Relaxed structures: Zn3CdTe4

In Zn3CdTe4, every Te atom was replaced by S or Se. Each began in the structure of Zn3CdTe4, and the atoms and the lattice relaxed within its symmetry.

Zn3CdTe4 (Amm2), relaxed in HSE06 (our DFT code):
{"group": "Amm2", "cell": {"a": 4.43, "b": 10.667, "c": 10.9}, "sites": [["Cd", "2a", 0, 0, 0.1729], ["Te", "2b", 0.5, 0, 0.3261], ["Te", "2b", 0.5, 0, 0.6877], ["Te", "4d", 0, 0.1908, 0.9908], ["Zn", "2a", 0, 0, 0.8247], ["Zn", "4e", 0.5, 0.1725, 0.5035]]}

Zn3CdTe4 (Amm2), relaxed in WC (GPAW):
{"group": "Amm2", "cell": {"a": 4.369, "b": 10.518, "c": 10.755}, "sites": [["Cd", "2a", 0, 0, 0.1725], ["Te", "2b", 0.5, 0, 0.3265], ["Te", "2b", 0.5, 0, 0.6878], ["Te", "4d", 0, 0.191, 0.9902], ["Zn", "2a", 0, 0, 0.8248], ["Zn", "4e", 0.5, 0.1725, 0.504]]}

Zn3CdTe4 (Amm2), relaxed in HISS+SOC (our DFT code):
{"group": "Amm2", "cell": {"a": 4.401, "b": 10.61, "c": 10.84}, "sites": [["Cd", "2a", 0, 0, 0.173], ["Te", "2b", 0.5, 0, 0.3261], ["Te", "2b", 0.5, 0, 0.6878], ["Te", "4d", 0, 0.191, 0.9908], ["Zn", "2a", 0, 0, 0.8245], ["Zn", "4e", 0.5, 0.1727, 0.5035]]}

Zn3CdTe4 (Amm2), relaxed in PBEsol+D3 (SIESTA):
{"group": "Amm2", "cell": {"a": 4.427, "b": 10.467, "c": 10.7}, "sites": [["Cd", "2a", 0, 0, 0.1725], ["Te", "2b", 0.5, 0, 0.3233], ["Te", "2b", 0.5, 0, 0.69], ["Te", "4d", 0, 0.193, 0.9901], ["Zn", "2a", 0, 0, 0.8248], ["Zn", "4e", 0.5, 0.1729, 0.5046]]}

Zn3CdS4 (Amm2), relaxed in HSE06 (our DFT code):
{"group": "Amm2", "cell": {"a": 3.922, "b": 9.409, "c": 9.698}, "sites": [["Cd", "2a", 0, 0, 0.1753], ["S", "2b", 0.5, 0, 0.3302], ["S", "2b", 0.5, 0, 0.6876], ["S", "4d", 0, 0.191, 0.9884], ["Zn", "2a", 0, 0, 0.8219], ["Zn", "4e", 0.5, 0.1743, 0.5041]]}

Zn3CdS4 (Amm2), relaxed in HISS+SOC (our DFT code):
{"group": "Amm2", "cell": {"a": 3.899, "b": 9.345, "c": 9.635}, "sites": [["Cd", "2a", 0, 0, 0.1753], ["S", "2b", 0.5, 0, 0.33], ["S", "2b", 0.5, 0, 0.6879], ["S", "4d", 0, 0.1914, 0.9883], ["Zn", "2a", 0, 0, 0.8219], ["Zn", "4e", 0.5, 0.1743, 0.5041]]}

Zn3CdS4 (Amm2), relaxed in PBEsol+D3 (SIESTA):
{"group": "Amm2", "cell": {"a": 3.906, "b": 9.195, "c": 9.528}, "sites": [["Cd", "2a", 0, 0, 0.177], ["S", "2b", 0.5, 0, 0.3294], ["S", "2b", 0.5, 0, 0.6885], ["S", "4d", 0, 0.1917, 0.9872], ["Zn", "2a", 0, 0, 0.8196], ["Zn", "4e", 0.5, 0.1764, 0.5056]]}

Zn3CdSe4 (Amm2), relaxed in WC (GPAW):
{"group": "Amm2", "cell": {"a": 4.071, "b": 9.774, "c": 10.05}, "sites": [["Cd", "2a", 0, 0, 0.1741], ["Se", "2b", 0.5, 0, 0.3295], ["Se", "2b", 0.5, 0, 0.6874], ["Se", "4d", 0, 0.1909, 0.9885], ["Zn", "2a", 0, 0, 0.8228], ["Zn", "4e", 0.5, 0.1739, 0.5046]]}

Zn3CdSe4 (Amm2), relaxed in HISS+SOC (our DFT code):
{"group": "Amm2", "cell": {"a": 4.09, "b": 9.824, "c": 10.089}, "sites": [["Cd", "2a", 0, 0, 0.1744], ["Se", "2b", 0.5, 0, 0.3287], ["Se", "2b", 0.5, 0, 0.6878], ["Se", "4d", 0, 0.1911, 0.9891], ["Zn", "2a", 0, 0, 0.8228], ["Zn", "4e", 0.5, 0.1738, 0.504]]}

Zn3CdSe4 (Amm2), relaxed in PBEsol+D3 (SIESTA):
{"group": "Amm2", "cell": {"a": 4.124, "b": 9.676, "c": 9.97}, "sites": [["Cd", "2a", 0, 0, 0.1754], ["Se", "2b", 0.5, 0, 0.3268], ["Se", "2b", 0.5, 0, 0.6895], ["Se", "4d", 0, 0.1925, 0.9881], ["Zn", "2a", 0, 0, 0.8213], ["Zn", "4e", 0.5, 0.1753, 0.5054]]}
